Relaxed structures: Pd5Ni7

The outermost plane of Pd on both faces of a (100) film of Pd5Ni7 was replaced by Fe, Ge or Pt. The film has 24 atoms in its cell. They relaxed, at the in-plane lattice that an earlier step gave it.

A (100) film of Pd5Ni7, about 12 Å thick ({10-12} on the underlying hexagonal axes), spin-polarized, relaxed in PBEsol:
24
Lattice="9.6196 0 0 0 2.627 0 0 0 23.5354" pbc="T T F"
Pd 4.358 1.313 6.587
Pd 1.993 0 6.855
Ni 6.835 1.313 7.073
Ni 9.491 1.313 7.364
Ni 5.379 0 8.525
Ni 3.086 1.313 8.801
Pd 7.963 0 8.879
Ni 0.899 0 9.167
Ni 6.389 1.313 10.407
Pd 4.187 0 10.712
Ni 9.04 1.313 10.793
Pd 1.889 1.313 11.164
Pd 7.489 0 12.372
Ni 0.338 0 12.743
Pd 5.191 1.313 12.823
Ni 2.99 0 13.128
Ni 8.48 1.313 14.368
Ni 6.293 0 14.734
Pd 1.416 1.313 14.657
Ni 3.999 1.313 15.011
Ni 9.507 0 16.171
Ni 2.543 0 16.463
Pd 7.385 1.313 16.681
Pd 5.021 0 16.948

A (100) film of Pd5Ni7, about 12 Å thick ({10-12} on the underlying hexagonal axes), spin-polarized, relaxed in r2SCAN:
24
Lattice="9.6196 0 0 0 2.627 0 0 0 23.5354" pbc="T T F"
Pd 4.44 1.313 6.517
Pd 2.036 0 6.771
Ni 6.902 1.313 6.947
Ni 9.542 1.313 7.299
Ni 5.43 0 8.485
Ni 3.127 1.313 8.719
Pd 7.989 0 8.803
Ni 0.916 0 9.114
Ni 6.423 1.313 10.378
Pd 4.208 0 10.679
Ni 9.025 1.313 10.78
Pd 1.894 1.313 11.136
Pd 7.485 0 12.399
Ni 0.354 0 12.755
Pd 5.171 1.313 12.857
Ni 2.956 0 13.157
Ni 8.462 1.313 14.422
Pd 1.389 1.313 14.733
Ni 6.252 0 14.817
Ni 3.948 1.313 15.05
Ni 9.456 0 16.236
Ni 2.476 0 16.589
Pd 7.342 1.313 16.764
Pd 4.939 0 17.018

A (100) film of Pd5Ni7, about 12 Å thick ({10-12} on the underlying hexagonal axes), with Fe for the outermost Pd, spin-polarized, relaxed in PBEsol:
24
Lattice="9.6196 0 0 0 2.627 0 0 0 23.3614" pbc="T T F"
Fe 4.344 1.313 6.656
Pd 2.111 0 6.757
Ni 6.683 1.313 6.957
Ni 9.573 1.313 7.304
Ni 5.297 0 8.42
Pd 7.938 0 8.714
Ni 3.103 1.313 8.712
Ni 0.914 0 9.097
Ni 6.404 1.313 10.313
Pd 4.178 0 10.639
Ni 9.031 1.313 10.671
Pd 1.874 1.313 11.103
Pd 7.504 0 12.259
Ni 0.347 0 12.691
Pd 5.2 1.313 12.723
Ni 2.975 0 13.049
Ni 8.464 1.313 14.265
Ni 6.275 0 14.649
Pd 1.441 1.313 14.647
Ni 4.081 1.313 14.941
Ni 9.425 0 16.058
Ni 2.695 0 16.405
Pd 7.267 1.313 16.604
Fe 5.034 0 16.706

A (100) film of Pd5Ni7, about 12 Å thick ({10-12} on the underlying hexagonal axes), with Fe for the outermost Pd, spin-polarized, relaxed in r2SCAN:
24
Lattice="9.6196 0 0 0 2.627 0 0 0 23.3614" pbc="T T F"
Fe 4.386 1.313 6.599
Pd 2.132 0 6.675
Ni 6.704 1.313 6.837
Ni 9.6 1.313 7.231
Ni 5.327 0 8.394
Pd 7.945 0 8.605
Ni 3.12 1.313 8.665
Ni 0.92 0 9.036
Ni 6.449 1.313 10.293
Pd 4.193 0 10.609
Ni 9.002 1.313 10.63
Pd 1.862 1.313 11.088
Pd 7.517 0 12.274
Ni 0.376 0 12.731
Pd 5.186 1.313 12.753
Ni 2.929 0 13.069
Ni 8.458 1.313 14.325
Ni 6.259 0 14.697
Pd 1.434 1.313 14.757
Ni 4.051 1.313 14.968
Ni 9.398 0 16.131
Ni 2.675 0 16.524
Pd 7.247 1.313 16.687
Fe 4.993 0 16.762

A (100) film of Pd5Ni7, about 12 Å thick ({10-12} on the underlying hexagonal axes), with Ge for the outermost Pd, spin-polarized, relaxed in PBEsol:
24
Lattice="9.6196 0 0 0 2.627 0 0 0 23.3614" pbc="T T F"
Ge 4.327 1.313 6.609
Pd 2.121 0 6.724
Ni 6.684 1.313 6.953
Ni 9.586 1.313 7.311
Ni 5.295 0 8.437
Pd 7.938 0 8.713
Ni 3.081 1.313 8.751
Ni 0.928 0 9.09
Ni 6.404 1.313 10.303
Pd 4.179 0 10.645
Ni 9.035 1.313 10.659
Pd 1.868 1.313 11.117
Pd 7.51 0 12.244
Ni 0.343 0 12.702
Pd 5.2 1.313 12.716
Ni 2.974 0 13.058
Ni 8.45 1.313 14.271
Ni 6.297 0 14.61
Pd 1.441 1.313 14.649
Ni 4.084 1.313 14.924
Ni 9.412 0 16.05
Ni 2.694 0 16.408
Pd 7.257 1.313 16.638
Ge 5.051 0 16.752

A (100) film of Pd5Ni7, about 12 Å thick ({10-12} on the underlying hexagonal axes), with Ge for the outermost Pd, spin-polarized, relaxed in r2SCAN:
24
Lattice="9.6196 0 0 0 2.627 0 0 0 23.3614" pbc="T T F"
Ge 4.356 1.313 6.511
Pd 2.152 0 6.633
Ni 6.678 1.313 6.855
Ni 0.028 1.313 7.252
Ni 5.315 0 8.398
Pd 7.963 0 8.618
Ni 3.098 1.313 8.7
Ni 0.957 0 9.054
Ni 6.433 1.313 10.252
Pd 4.206 0 10.616
Ni 9.016 1.313 10.627
Pd 1.868 1.313 11.112
Pd 7.51 0 12.25
Ni 0.362 0 12.735
Pd 5.173 1.313 12.745
Ni 2.946 0 13.109
Ni 8.421 1.313 14.307
Ni 6.281 0 14.661
Pd 1.415 1.313 14.744
Ni 4.064 1.313 14.963
Ni 9.35 0 16.109
Ni 2.7 0 16.507
Pd 7.226 1.313 16.728
Ge 5.022 0 16.85

A (100) film of Pd5Ni7, about 12 Å thick ({10-12} on the underlying hexagonal axes), with Pt for the outermost Pd, spin-polarized, relaxed in PBEsol:
24
Lattice="9.6196 0 0 0 2.627 0 0 0 23.3614" pbc="T T F"
Pt 4.366 1.313 6.545
Pd 2.01 0 6.74
Ni 6.839 1.313 6.952
Ni 9.502 1.313 7.259
Ni 5.404 0 8.451
Ni 3.065 1.313 8.722
Pd 7.967 0 8.773
Ni 0.894 0 9.065
Ni 6.403 1.313 10.326
Pd 4.187 0 10.626
Ni 9.035 1.313 10.701
Pd 1.883 1.313 11.067
Pd 7.496 0 12.295
Ni 0.343 0 12.66
Pd 5.191 1.313 12.735
Ni 2.975 0 13.035
Ni 8.485 1.313 14.296
Ni 6.313 0 14.639
Pd 1.411 1.313 14.588
Ni 3.975 1.313 14.911
Ni 9.496 0 16.103
Ni 2.54 0 16.409
Pd 7.368 1.313 16.622
Pt 5.013 0 16.816

A (100) film of Pd5Ni7, about 12 Å thick ({10-12} on the underlying hexagonal axes), with Pt for the outermost Pd, spin-polarized, relaxed in r2SCAN:
24
Lattice="9.6196 0 0 0 2.627 0 0 0 23.3614" pbc="T T F"
Pt 4.45 1.313 6.482
Pd 2.054 0 6.665
Ni 6.907 1.313 6.825
Ni 9.558 1.313 7.198
Ni 5.444 0 8.421
Ni 3.106 1.313 8.647
Pd 7.991 0 8.691
Ni 0.91 0 9.019
Ni 6.435 1.313 10.297
Pd 4.205 0 10.597
Ni 9.017 1.313 10.685
Pd 1.885 1.313 11.046
Pd 7.494 0 12.315
Ni 0.362 0 12.677
Pd 5.174 1.313 12.765
Ni 2.944 0 13.065
Ni 8.469 1.313 14.343
Ni 6.273 0 14.714
Pd 1.388 1.313 14.67
Ni 3.934 1.313 14.941
Ni 9.44 0 16.164
Ni 2.471 0 16.536
Pd 7.325 1.313 16.697
Pt 4.928 0 16.88
